Relaxed structures: CoSn4

Biaxial strain was applied to CoSn4 in the (001) plane. Positive strain is tensile. The atoms and the rest of the lattice relaxed, so that the only stress is the imposed one.

CoSn4 (P4/nbm), relaxed in PBEsol (our DFT code):
{"group": "P4/nbm", "origin": 2, "cell": {"a": 6.162, "c": 5.697}, "sites": [["Co", "2a", 0.25, 0.25, 0], ["Sn", "8m", 0.0635, 0.5635, 0.2523]]}

CoSn4 (P4/nbm), relaxed in AM05 (VASP):
{"group": "P4/nbm", "origin": 2, "cell": {"a": 6.154, "c": 5.68}, "sites": [["Co", "2a", 0.25, 0.25, 0], ["Sn", "8m", 0.0647, 0.5647, 0.2519]]}

CoSn4 (P4/nbm), relaxed in r2SCAN (our DFT code):
{"group": "P4/nbm", "origin": 2, "cell": {"a": 6.174, "c": 6.028}, "sites": [["Co", "2a", 0.25, 0.25, 0], ["Sn", "8m", 0.0061, 0.5061, 0.2543]]}

CoSn4 (P4/nbm), relaxed in HSE06 (our DFT code):
{"group": "P4/nbm", "origin": 2, "cell": {"a": 6.156, "c": 5.733}, "sites": [["Co", "2a", 0.25, 0.25, 0], ["Sn", "8m", 0.0599, 0.5599, 0.2537]]}

CoSn4 (P4/nbm), relaxed in HISS (our DFT code):
{"group": "P4/nbm", "origin": 2, "cell": {"a": 6.104, "c": 5.823}, "sites": [["Co", "2a", 0.25, 0.25, 0], ["Sn", "8m", 0.0437, 0.5437, 0.255]]}

CoSn4 (P4/nbm), -0.5% biaxial strain in the (001) plane, relaxed in PBEsol (our DFT code):
{"group": "P4/nbm", "origin": 2, "cell": {"a": 6.131, "c": 5.707}, "sites": [["Co", "2a", 0.25, 0.25, 0], ["Sn", "8m", 0.0635, 0.5635, 0.2528]]}

CoSn4 (P4/nbm), -0.5% biaxial strain in the (001) plane, relaxed in r2SCAN (our DFT code):
{"group": "P4/nbm", "origin": 2, "cell": {"a": 6.143, "c": 6.031}, "sites": [["Co", "2a", 0.25, 0.25, 0], ["Sn", "8m", 0.0098, 0.5098, 0.2546]]}

CoSn4 (P4/nbm), -0.5% biaxial strain in the (001) plane, relaxed in HSE06 (our DFT code):
{"group": "P4/nbm", "origin": 2, "cell": {"a": 6.125, "c": 5.741}, "sites": [["Co", "2a", 0.25, 0.25, 0], ["Sn", "8m", 0.0599, 0.5599, 0.2541]]}

CoSn4 (P4/nbm), -0.5% biaxial strain in the (001) plane, relaxed in HISS (our DFT code):
{"group": "P4/nbm", "origin": 2, "cell": {"a": 6.086, "c": 5.848}, "sites": [["Co", "2a", 0.25, 0.25, 0], ["Sn", "8m", 0.0411, 0.5411, 0.2551]]}

CoSn4 (P4/nbm), +0.5% biaxial strain in the (001) plane, relaxed in PBEsol (our DFT code):
{"group": "P4/nbm", "origin": 2, "cell": {"a": 6.192, "c": 5.686}, "sites": [["Co", "2a", 0.25, 0.25, 0], ["Sn", "8m", 0.0637, 0.5637, 0.2519]]}

CoSn4 (P4/nbm), +0.5% biaxial strain in the (001) plane, relaxed in HSE06 (our DFT code):
{"group": "P4/nbm", "origin": 2, "cell": {"a": 6.187, "c": 5.725}, "sites": [["Co", "2a", 0.25, 0.25, 0], ["Sn", "8m", 0.0598, 0.5598, 0.2534]]}

CoSn4 (P4/nbm), +0.5% biaxial strain in the (001) plane, relaxed in HISS (our DFT code):
{"group": "P4/nbm", "origin": 2, "cell": {"a": 6.147, "c": 5.799}, "sites": [["Co", "2a", 0.25, 0.25, 0], ["Sn", "8m", 0.0455, 0.5455, 0.2545]]}

CoSn4 (P4/nbm), +1% biaxial strain in the (001) plane, relaxed in PBEsol (our DFT code):
{"group": "P4/nbm", "origin": 2, "cell": {"a": 6.223, "c": 5.673}, "sites": [["Co", "2a", 0.25, 0.25, 0], ["Sn", "8m", 0.064, 0.564, 0.2514]]}

CoSn4 (P4/nbm), +1% biaxial strain in the (001) plane, relaxed in AM05 (VASP):
{"group": "P4/nbm", "origin": 2, "cell": {"a": 6.216, "c": 5.661}, "sites": [["Co", "2a", 0.25, 0.25, 0], ["Sn", "8m", 0.0649, 0.5649, 0.251]]}

CoSn4 (P4/nbm), +1% biaxial strain in the (001) plane, relaxed in HSE06 (our DFT code):
{"group": "P4/nbm", "origin": 2, "cell": {"a": 6.217, "c": 5.721}, "sites": [["Co", "2a", 0.25, 0.25, 0], ["Sn", "8m", 0.0596, 0.5596, 0.253]]}

CoSn4 (P4/nbm), +1% biaxial strain in the (001) plane, relaxed in HISS (our DFT code) (doubtful: the cells may differ in a second way, such as a distortion that only some of them made, so their differences needn't come from the stated change):
{"group": "P4/nbm", "origin": 2, "cell": {"a": 6.178, "c": 5.698}, "sites": [["Co", "2a", 0.25, 0.25, 0], ["Sn", "8m", 0.0571, 0.5571, 0.2535]]}

CoSn4 (P4/nbm), +1% biaxial strain in the (001) plane, other dimensions held, relaxed in PBEsol (our DFT code):
{"group": "P4/nbm", "origin": 2, "cell": {"a": 6.223, "c": 5.697}, "sites": [["Co", "2a", 0.25, 0.25, 0], ["Sn", "8m", 0.0634, 0.5634, 0.2513]]}

CoSn4 (P4/nbm), +1% biaxial strain in the (001) plane, other dimensions held, relaxed in HSE06 (our DFT code):
{"group": "P4/nbm", "origin": 2, "cell": {"a": 6.217, "c": 5.735}, "sites": [["Co", "2a", 0.25, 0.25, 0], ["Sn", "8m", 0.0595, 0.5595, 0.2528]]}

CoSn4 (P4/nbm), +1% biaxial strain in the (001) plane, other dimensions held, relaxed in HISS (our DFT code) (doubtful: the cells may differ in a second way, such as a distortion that only some of them made, so their differences needn't come from the stated change):
{"group": "P4/nbm", "origin": 2, "cell": {"a": 6.178, "c": 5.711}, "sites": [["Co", "2a", 0.25, 0.25, 0], ["Sn", "8m", 0.0568, 0.5568, 0.2534]]}
